Relaxed structures: Pt8Ag

One point defect at a time was put into Pt8Ag: Pt vacancy (next to 2 Ag and 8 Pt); Pt vacancy (next to 10 Pt); B interstitial. The perfect cell has 27 atoms. Its lattice was held, and the atoms relaxed.

A neutral Pt vacancy (next to 2 Ag and 8 Pt) in Pt8Ag (I4/mmm), 27-atom cell, relaxed in r2SCAN:
{"group": "Fmm2", "cell": {"a": 8.167, "b": 14.385, "c": 14.385}, "sites": [["Ag", "4a", 0, 0, 0.3323], ["Ag", "8d", 0.1649, 0, 0.8416], ["Pt", "4a", 0, 0, 0.6713], ["Pt", "8c", 0, 0.1647, 0.1652], ["Pt", "8c", 0, 0.1667, 0.8327], ["Pt", "8c", 0, 0.1681, 0.4984], ["Pt", "8d", 0.1631, 0, 0.1606], ["Pt", "8d", 0.1669, 0, 0.5041], ["Pt", "16e", 0.1645, 0.1603, 0.998], ["Pt", "16e", 0.1669, 0.1673, 0.3336], ["Pt", "16e", 0.1674, 0.1652, 0.666]]}

A neutral Pt vacancy (next to 2 Ag and 8 Pt) in Pt8Ag (I4/mmm), 27-atom cell, relaxed in PBEsol:
{"group": "Fmm2", "cell": {"a": 8.142, "b": 14.264, "c": 14.264}, "sites": [["Ag", "4a", 0, 0, 0.6689], ["Ag", "8d", 0.1649, 0, 0.1598], ["Pt", "4a", 0, 0, 0.3299], ["Pt", "8c", 0, 0.1653, 0.8339], ["Pt", "8c", 0, 0.167, 0.167], ["Pt", "8c", 0, 0.1682, 0.501], ["Pt", "8d", 0.1629, 0, 0.8403], ["Pt", "8d", 0.166, 0, 0.4973], ["Pt", "16e", 0.1645, 0.1608, 0.0013], ["Pt", "16e", 0.1671, 0.1672, 0.6659], ["Pt", "16e", 0.1675, 0.1653, 0.3337]]}

A neutral Pt vacancy (next to 10 Pt) in Pt8Ag (I4/mmm), 27-atom cell, relaxed in r2SCAN:
{"group": "Imm2", "cell": {"a": 8.167, "b": 10.172, "c": 10.172}, "sites": [["Ag", "2b", 0, 0.5, 0.6906], ["Ag", "4c", 0.1676, 0, 0.1888], ["Pt", "2b", 0, 0.5, 0.0127], ["Pt", "4c", 0.1671, 0, 0.5092], ["Pt", "4c", 0.1763, 0, 0.7973], ["Pt", "4d", 0, 0.1371, 0.9892], ["Pt", "4d", 0, 0.1771, 0.3511], ["Pt", "4d", 0, 0.1925, 0.6551], ["Pt", "8e", 0.1623, 0.3677, 0.4833], ["Pt", "8e", 0.1639, 0.3126, 0.1589], ["Pt", "8e", 0.1672, 0.3243, 0.853]]}

A neutral Pt vacancy (next to 10 Pt) in Pt8Ag (I4/mmm), 27-atom cell, relaxed in PBEsol:
{"group": "Imm2", "cell": {"a": 8.142, "b": 10.086, "c": 10.086}, "sites": [["Ag", "2a", 0, 0, 0.3102], ["Ag", "4c", 0.1677, 0.5, 0.8114], ["Pt", "2a", 0, 0, 0.9861], ["Pt", "4c", 0.1673, 0.5, 0.4894], ["Pt", "4c", 0.1747, 0.5, 0.2043], ["Pt", "4d", 0, 0.3065, 0.3452], ["Pt", "4d", 0, 0.3239, 0.6483], ["Pt", "4d", 0, 0.3631, 0.011], ["Pt", "8e", 0.1628, 0.1329, 0.5167], ["Pt", "8e", 0.1641, 0.189, 0.8415], ["Pt", "8e", 0.1671, 0.1751, 0.1466]]}

A neutral B interstitial in Pt8Ag (I4/mmm), 27-atom cell, relaxed in r2SCAN:
{"group": "Immm", "cell": {"a": 8.167, "b": 10.172, "c": 10.172}, "sites": [["Ag", "2a", 0, 0, 0], ["Ag", "4e", 0.1666, 0.5, 0.5], ["B", "2c", 0, 0, 0.5], ["Pt", "4g", 0, 0.3418, 0], ["Pt", "4i", 0, 0, 0.3037], ["Pt", "8l", 0, 0.3299, 0.3357], ["Pt", "8m", 0.1652, 0.5, 0.1775], ["Pt", "8n", 0.168, 0.1631, 0.5], ["Pt", "16o", 0.168, 0.1749, 0.1608]]}

A neutral B interstitial in Pt8Ag (I4/mmm), 27-atom cell, relaxed in PBEsol:
{"group": "Immm", "cell": {"a": 8.142, "b": 10.086, "c": 10.086}, "sites": [["Ag", "2a", 0, 0, 0], ["Ag", "4e", 0.1667, 0.5, 0.5], ["B", "2d", 0, 0.5, 0], ["Pt", "4g", 0, 0.3027, 0], ["Pt", "4i", 0, 0, 0.3432], ["Pt", "8l", 0, 0.336, 0.3297], ["Pt", "8m", 0.1681, 0.5, 0.1625], ["Pt", "8n", 0.1656, 0.1778, 0.5], ["Pt", "16o", 0.168, 0.1605, 0.1753]]}
